Relaxed structures: HfZrTa2O8

One point defect at a time was put into HfZrTa2O8: O vacancy (next to 1 Hf, 1 Ta and 2 Zr); Ta vacancy (site 1 of 2); O interstitial. The perfect cell has 24 atoms. Its lattice was held, and the atoms relaxed.

A neutral O vacancy (next to 1 Hf, 1 Ta and 2 Zr) in HfZrTa2O8 (Pm), 24-atom cell, relaxed in r2SCAN (VASP):
23
Lattice="-5.3299 3.2996 0.8409 -5.3299 -3.2996 0.8409 4.2061 0 6.876" pbc="T T T"
Zr -0.177 -0.027 0.431
O -4.278 -1.65 0.72
Zr -5.507 0.027 1.272
Ta -2.6 -1.65 1.862
Ta -2.792 1.65 1.887
O -1.305 0.057 2.25
O -3.778 0.053 2.504
O -6.635 -0.057 3.09
O -9.108 -0.053 3.345
O -2.271 1.65 4.03
O -2.192 -1.65 4.055
Ta -0.796 0.087 4.275
O -4.999 -1.65 4.42
O -5.09 1.65 4.682
Ta -6.126 -0.087 5.116
O 0.863 0.048 5.462
Hf -3.341 -1.65 5.787
Hf -3.38 1.65 5.901
O -1.896 0.028 6.011
O -4.467 -0.048 6.303
O -7.226 -0.028 6.852
O -0.144 1.65 7.48
O -2.755 -1.65 7.899

A neutral O vacancy (next to 1 Hf, 1 Ta and 2 Zr) in HfZrTa2O8 (Pm), 24-atom cell, relaxed in PBEsol (VASP):
23
Lattice="-5.3005 3.2764 0.8515 -5.3005 -3.2764 0.8515 4.1668 0 6.8604" pbc="T T T"
Zr -0.175 -0.024 0.436
O -4.254 -1.638 0.708
Zr -5.476 0.024 1.287
Ta -2.606 -1.638 1.873
Ta -2.773 1.638 1.889
O -1.302 0.047 2.248
O -3.762 0.034 2.522
O -6.603 -0.047 3.1
O -9.063 -0.034 3.373
O -2.261 1.638 4.026
O -2.18 -1.638 4.055
Ta -0.802 0.07 4.276
O -4.98 -1.638 4.437
O -5.056 1.638 4.646
Ta -6.103 -0.07 5.128
O 0.836 0.039 5.474
Hf -3.337 -1.638 5.792
Hf -3.364 1.638 5.883
O -1.897 0.03 6.014
O -4.465 -0.039 6.326
O -7.198 -0.03 6.866
O -0.158 1.638 7.464
O -2.756 -1.638 7.89

A neutral Ta vacancy (site 1 of 2) in HfZrTa2O8 (Pm), 24-atom cell, relaxed in r2SCAN (VASP):
23
Lattice="-5.3299 3.2996 0.8409 -5.3299 -3.2996 0.8409 4.2061 0 6.876" pbc="T T T"
Zr -0.115 -0.009 0.447
O -4.47 -1.65 0.705
Zr -5.444 0.009 1.288
Ta -2.789 1.65 1.953
O -1.235 0.228 2.249
O -3.885 0.205 2.59
O -6.565 -0.228 3.09
O -9.215 -0.205 3.431
O -2.17 -1.65 4.135
O -2.249 1.65 4.094
Ta -0.822 -0.041 4.174
O -5.108 1.65 4.53
O -5.099 -1.65 4.684
Ta -6.152 0.041 5.015
O 0.855 -0.035 5.371
Hf -3.342 -1.65 5.822
O -1.824 -0.003 5.937
Hf -3.29 1.65 5.924
O -4.475 0.035 6.212
O -7.154 0.003 6.778
O -0.04 1.65 7.468
O -2.6 1.65 7.82
O -2.825 -1.65 7.885

A neutral Ta vacancy (site 1 of 2) in HfZrTa2O8 (Pm), 24-atom cell, relaxed in PBEsol (VASP):
23
Lattice="-5.3005 3.2764 0.8515 -5.3005 -3.2764 0.8515 4.1668 0 6.8604" pbc="T T T"
Zr -0.12 -0.007 0.451
Zr -5.42 0.007 1.302
Ta -2.777 1.638 1.952
O -1.235 0.221 2.247
O -3.867 0.195 2.601
O -6.535 -0.221 3.099
O -9.168 -0.195 3.453
O -2.158 -1.638 4.125
O -2.233 1.638 4.094
Ta -0.824 -0.036 4.176
O -5.065 1.638 4.532
O -5.056 -1.638 4.663
Ta -6.125 0.036 5.028
O 0.823 -0.028 5.384
Hf -3.324 -1.638 5.819
O -1.833 -0.003 5.937
Hf -3.288 1.638 5.918
O -4.477 0.028 6.236
O -7.134 0.003 6.789
O -0.062 1.638 7.456
O -0.277 -1.638 7.572
O -2.612 1.638 7.821
O -2.826 -1.638 7.883

A neutral O interstitial in HfZrTa2O8 (Pm), 24-atom cell, relaxed in r2SCAN (VASP):
25
Lattice="-5.3299 3.2996 0.8409 -5.3299 -3.2996 0.8409 4.2061 0 6.876" pbc="T T T"
Zr -0.047 -0.047 0.432
O -4.301 -1.705 0.873
Zr -5.379 0.04 1.194
Ta -2.654 -1.793 1.922
Ta -2.619 1.761 1.925
O -1.171 0.014 2.203
O -3.641 0.037 2.315
O -6.462 -0.01 3.087
O -9.068 -0.049 3.568
O -2.253 -1.633 3.871
O -2.101 1.646 3.96
Ta -0.659 -0.051 4.249
O -4.897 1.605 4.34
O -4.945 -1.629 4.633
Ta -5.964 0.044 5.159
O 1.033 0.079 5.384
O -0.704 -1.629 5.507
Hf -3.333 1.659 5.75
Hf -3.049 -1.654 5.789
O -1.795 0.265 5.95
O -1.816 3.068 5.962
O -4.273 -0.068 6.26
O -0.035 1.686 7.519
O -2.627 -1.668 7.875
O -2.704 1.68 7.924

A neutral O interstitial in HfZrTa2O8 (Pm), 24-atom cell, relaxed in PBEsol (VASP):
25
Lattice="-5.3005 3.2764 0.8515 -5.3005 -3.2764 0.8515 4.1668 0 6.8604" pbc="T T T"
Zr -0.05 -0.06 0.413
O -4.257 -1.666 0.868
Zr -5.359 0.052 1.236
Ta -2.64 -1.685 1.929
Ta -2.601 1.673 1.92
O -1.205 0.019 2.193
O -3.646 0.035 2.445
O -6.48 -0.016 3.069
O -8.984 -0.045 3.463
O -2.233 -1.635 3.869
O -2.101 1.633 3.971
Ta -0.671 -0.035 4.277
O -4.877 1.62 4.332
O -4.896 -1.625 4.578
Ta -5.959 0.03 5.153
O 1.013 0.099 5.407
O -0.7 -1.628 5.511
Hf -3.022 -1.637 5.781
Hf -3.356 1.645 5.759
O -1.801 0.266 5.985
O -1.81 3.028 5.986
O -4.277 -0.089 6.275
O 0.009 1.65 7.478
O -2.622 -1.647 7.888
O -2.725 1.657 7.922
